HfPt2P2 (P-3m1)

This crystal was modelled from HfCo2P2 (P-3m1) by replacing Co by Pt.

VASP relaxed the cell in r2SCAN, with PBE PAW potentials (P, Hf_pv, Pt), a 450 eV cutoff, Gaussian smearing of 0.1 eV. That geometry also served for the hybrid HSE06 (VASP) and RPA@r2SCAN (VASP). A copy was also relaxed with PBEsol (VASP).

Computing times, on virtual CPUs of a shared Intel Xeon server
Method | k-points | One run
r2SCAN (VASP) | 13×13×7 | not given
r2SCAN (GPAW) | 13×13×7 | 2.2 min on 8 CPUs
PBEsol (VASP) | 13×13×7 | not given
r2SCAN+rVV10 (VASP) | 13×13×7 | not given
rMS-RPBEl (VASP) | 13×13×7 | not given
HSE06 (VASP) | 10×10×6 | not given
RPA@r2SCAN (VASP) | n/a | not given
One run is the wall time to compute the 5-atom cell from scratch, at fixed geometry with those k-points, plus any analysis of its bands, orbitals and charges, which differs between methods. HSE06 (VASP) takes its exact exchange from every second k-point along each axis. The RPA's time for a cell covers about twenty starts of its program, on the primitive cell and several k-meshes, which count as one run.

A machine-learned potential finds that this structure, once disturbed, distorts and gains at least 32 meV per atom. The formation energy's elemental references include orthorhombic P. The RPA's numerical error is about 5 meV per atom in a crystal with a clear gap and 15 in one without, or at times three times that, so it doesn't resolve smaller differences. HSE06 tends to make a metal's bands too wide and its moments too large, so a GGA is often nearer to measurement. The density of states is a broadened average over interpolated bands, and can be 20% or more from the value at the Fermi level itself.

The crystal is trigonal (P-3m1). Its primitive cell in fractional coordinates:
a, b, c = 4.044, 4.044, 5.937 Å; α, β, γ = 90°, 90°, 120°
P 0.3333 0.6667 0.7313
P 0.6667 0.3333 0.2687
Pt 0.3333 0.6667 0.3045
Pt 0.6667 0.3333 0.6955
Hf 0 0 0

At 0 K, the machine-learned potential PET-OMat-S finds it unstable against strain.

Formation energy (eV/atom): r2SCAN gives −0.802, PBEsol gives −0.777, RPA@r2SCAN gives −0.650
Volume per atom (Å³): r2SCAN gives 16.81, PBEsol gives 16.35
Density of states at E_F (states/eV per atom): r2SCAN gives 0.44, HSE06 gives 0.34, PBEsol gives 0.50

It has no band gap in r2SCAN, and the states at the Fermi level are mainly Pt d and Hf d. It has none in HSE06 either.